Crystal record: Bi2Se2ICl (P3m1)

Bi2Se2ICl was derived from BiSeI (P63mc) by making a 1 + 1 superlattice of I and Cl (0001) planes (on the ordered crystal's own axes).

VASP relaxed the cell in r2SCAN+D3(BJ), with PBE PAW potentials (Cl, Se, I, Bi_d), a 450 eV cutoff, Gaussian smearing of 0.02 eV. A copy was also relaxed with the hybrid HSE06+D3(BJ) (VASP) and rev-vdW-DF2 (VASP).

Computing times, on virtual CPUs of a shared Intel Xeon server
Method | k-points | One run
r2SCAN+D3(BJ) (VASP) | 7×7×2 | not given
r2SCAN+D3(BJ) (GPAW) | 7×7×2 | 3.1 min on 2 CPUs
rev-vdW-DF2 (VASP) | 7×7×2 | not given
GLLB-SC (GPAW) | 7×7×2 | 56 s on 2 CPUs
DD-r2SCANH (VASP) | 4×4×1 | not given
HSE06+D3(BJ) (VASP) | 5×5×2 | not given
One run is the wall time to compute the 6-atom cell from scratch, at fixed geometry with those k-points, plus any analysis of its bands, orbitals and charges, which differs between methods. One run of DD-r2SCANH (VASP) leaves out the run for its permittivity. Semilocal runs correct the energies, forces and stresses of HSE06+D3(BJ) (VASP) for a coarse k-mesh, and a single run's time leaves them out.

Spin-orbit coupling is left out of the properties listed below, though the crystal holds Bi and I. The formation energy's elemental references include the I2 molecule. HSE06+D3(BJ) (VASP): In tests on layered crystals, this functional made a layer's own lattice about 1% too small, and put the layers about 3% too close. The HSE06+D3(BJ) k-mesh is coarse, which can put its gap about 0.05 eV off.

{"space_group": "P3m1 (No. 156)", "abc_angstrom": [4.163, 4.163, 12.876], "angles": [90, 90, 120], "sites": [["Se", "1b", 0.3333, 0.6667, 0.3692], ["Se", "1c", 0.6667, 0.3333, 0.9018], ["Cl", "1a", 0, 0, 0.1513], ["I", "1a", 0, 0, 0.6559], ["Bi", "1b", 0.3333, 0.6667, 0.0207], ["Bi", "1c", 0.6667, 0.3333, 0.4868]]}

At 0 K, rev-vdW-DF2 finds no imaginary vibration at the zone centre.

Property | Method and value
Band gap (eV) | r2SCAN+D3(BJ) gives 1.29, HSE06+D3(BJ) gives 1.59, rev-vdW-DF2 gives 1.01
Formation energy (eV/atom) | r2SCAN+D3(BJ) gives −0.689, HSE06+D3(BJ) gives −0.658, rev-vdW-DF2 gives −0.649
Volume per atom (Å³) | r2SCAN+D3(BJ) gives 32.21, HSE06+D3(BJ) gives 30.37, rev-vdW-DF2 gives 32.15
Bulk modulus (GPa) | r2SCAN+D3(BJ) gives 23, rev-vdW-DF2 gives 23

In r2SCAN+D3(BJ) the gap is indirect; the conduction edge is mainly Bi p. GLLB-SC in the program GPAW disagrees on the band gap, giving 2.08 eV.